Relaxed structures: K2NaInSb2

In K2NaInSb2, one In atom in 4 was replaced by Ga or Pb. All runs used one cell of 24 atoms, in which the atoms and the lattice relaxed.

K2NaInSb2 (Cmce), relaxed in r2SCAN:
{"group": "Cmce", "cell": {"a": 14.095, "b": 16.479, "c": 7.034}, "sites": [["In", "8d", 0.1325, 0, 0], ["K", "8e", 0.25, 0.1727, 0.75], ["K", "8f", 0, 0.1729, 0.2795], ["Na", "8d", 0.1185, 0, 0.5], ["Sb", "8e", 0.25, 0.105, 0.25], ["Sb", "8f", 0, 0.1048, 0.7952]]}

K2NaInSb2 (Cmce), relaxed in PBEsol:
{"group": "Cmce", "cell": {"a": 13.968, "b": 16.376, "c": 6.965}, "sites": [["In", "8d", 0.1325, 0, 0], ["K", "8e", 0.25, 0.1727, 0.75], ["K", "8f", 0, 0.1731, 0.2798], ["Na", "8d", 0.1182, 0, 0.5], ["Sb", "8e", 0.25, 0.1057, 0.25], ["Sb", "8f", 0, 0.106, 0.7958]]}

Ga substituting for In in K2NaInSb2 (Cmce), 1 in 4, relaxed in r2SCAN:
24
Lattice="0 0.0003 7.0051 7.0117 -8.1948 -0.0003 7.0117 8.1948 0.0003" pbc="T T T"
In 1.853 0 0
Na 5.37 0 0
Na 8.673 0 0
In 12.132 0 0
Sb 7.002 6.46 1.425
K 7.023 2.814 1.529
K 10.498 -2.789 1.737
Sb 3.51 1.732 1.745
K 3.513 -2.851 1.764
Sb 10.453 1.663 1.826
K 6.998 -5.341 1.974
Sb 7.1 -1.66 2.125
Na 1.662 0 3.503
In 5.162 0 3.503
Ga 8.867 0 3.503
Na 12.366 0 3.503
Sb 7.1 1.66 4.88
K 6.998 5.342 5.031
Sb 10.453 -1.663 5.18
K 3.513 2.851 5.241
Sb 3.51 -1.731 5.26
K 10.498 2.789 5.268
K 7.023 -2.814 5.476
Sb 7.002 -6.46 5.58

Ga substituting for In in K2NaInSb2 (Cmce), 1 in 4, relaxed in PBEsol:
24
Lattice="0 0.0005 6.9371 6.9508 -8.1453 -0.0006 6.9508 8.1453 0.0006" pbc="T T T"
In 1.837 0 0
Na 5.327 0 0
Na 8.592 0 0
In 12.027 0 0
Sb 6.941 6.404 1.407
K 6.96 2.804 1.508
K 3.483 -2.835 1.748
K 10.409 -2.775 1.717
Sb 3.479 1.733 1.728
Sb 10.361 1.664 1.809
K 6.937 -5.305 1.957
Sb 7.04 -1.669 2.111
Na 1.643 0 3.469
In 5.116 0 3.469
Ga 8.791 0 3.469
Na 12.267 0 3.469
Sb 7.04 1.669 4.826
K 6.937 5.305 4.98
Sb 10.361 -1.664 5.128
Sb 3.479 -1.733 5.209
K 3.483 2.835 5.19
K 10.409 2.776 5.22
K 6.96 -2.804 5.429
Sb 6.941 -6.403 5.53

Pb substituting for In in K2NaInSb2 (Cmce), 1 in 4, spin-polarized, relaxed in r2SCAN:
24
Lattice="0 -0.0115 7.0705 7.1092 -8.2742 0.0135 7.1092 8.2742 -0.0135" pbc="T T T"
In 1.895 0 0
Na 5.393 0 0
Na 8.805 0 0
In 12.378 0 0
Sb 7.13 6.556 1.448
K 7.09 2.878 1.57
K 3.522 -2.848 1.748
Sb 10.75 1.798 1.674
K 10.685 -2.882 1.809
Sb 3.552 1.726 1.776
K 7.134 -5.435 1.969
Sb 7.007 -1.795 2.031
Na 1.694 -0.006 3.535
In 5.211 -0.006 3.535
Pb 8.978 -0.006 3.535
Na 12.53 -0.006 3.535
Sb 7.007 1.783 5.039
K 7.134 5.424 5.102
Sb 3.552 -1.737 5.295
K 3.522 2.836 5.323
K 10.685 2.871 5.261
Sb 10.75 -1.81 5.396
K 7.09 -2.889 5.501
Sb 7.13 -6.568 5.622

Pb substituting for In in K2NaInSb2 (Cmce), 1 in 4, spin-polarized, relaxed in PBEsol:
24
Lattice="0 -0.0132 6.9976 7.0367 -8.2259 0.0155 7.0367 8.2259 -0.0155" pbc="T T T"
In 1.877 0 0
Na 5.35 0 0
Na 8.708 0 0
In 12.245 0 0
Sb 7.056 6.499 1.423
K 7.017 2.872 1.548
K 3.489 -2.829 1.73
Sb 10.632 1.799 1.661
K 10.577 -2.875 1.786
Sb 3.517 1.726 1.756
K 7.061 -5.404 1.953
Sb 6.941 -1.809 2.016
Na 1.672 -0.007 3.499
In 5.162 -0.007 3.499
Pb 8.884 -0.007 3.499
Na 12.403 -0.007 3.499
Sb 6.941 1.796 4.981
K 7.061 5.391 5.044
Sb 3.517 -1.739 5.242
K 10.577 2.861 5.211
Sb 10.632 -1.812 5.336
K 3.489 2.815 5.267
K 7.017 -2.885 5.45
Sb 7.056 -6.513 5.574
